Orthorhombic Na3P2NO6 from first principles

Na3P2NO6 was built from NaNO2 (Imm2) by replacing 66.7% of the N by P in an ordered pattern.

We optimised the atoms and lattice with plane-wave PBEsol in VASP, keeping the symmetry. We then ran the hybrid HSE06 (VASP) on the result.

Computing times, on virtual CPUs of a shared server
Method | k-points | One run
PBEsol (VASP) | 5×5×5 | 2.8 min on 1 CPU
HSE06 (VASP) | 3×3×3 | 4.1 min on 4 CPUs
One run is the wall time to compute the 12-atom cell from scratch, at fixed geometry with those k-points, plus any analysis of its bands, orbitals and charges, which differs between methods.

The formation energy's elemental references include orthorhombic P.

Band gap (eV): PBEsol gives 1.83, HSE06 gives 3.32
Formation energy (eV/atom): PBEsol gives −1.496
Volume per atom (Å³): PBEsol gives 14.74
Mean static permittivity: PBEsol gives 6.7
Bulk modulus (GPa): PBEsol gives 23
Harmonic-mean electron mass (m_e): PBEsol gives 2.268
Mean electronic permittivity: PBEsol gives 2.87
Shear modulus (GPa): PBEsol gives 10
Debye temperature from elasticity (K): PBEsol gives 284

In PBEsol the gap is direct in this ordered cell; the valence edge is mainly O p; the conduction edge is mainly P p and O p.

At 0 K, PBEsol finds no imaginary vibration at the zone centre.

The crystal is orthorhombic (Imm2). Its primitive cell in extended XYZ format, in Å:
12
Lattice="0 5.7019 0 0 0 -6.0042 -5.1662 -2.851 3.0021" pbc="T T T"
P -5.027 2.851 -2.213
P -1.861 2.851 -2.213
N -3.444 0 0.679
O -3.444 1.071 0.001
O -1.698 4.114 -3.05
O -0.024 1.263 -0.048
O -3.444 -1.071 0.001
O -1.698 1.588 -3.05
O -0.024 4.439 -0.048
Na -0.034 0 -2.255
Na -3.444 0 -2.761
Na -1.688 2.851 0.747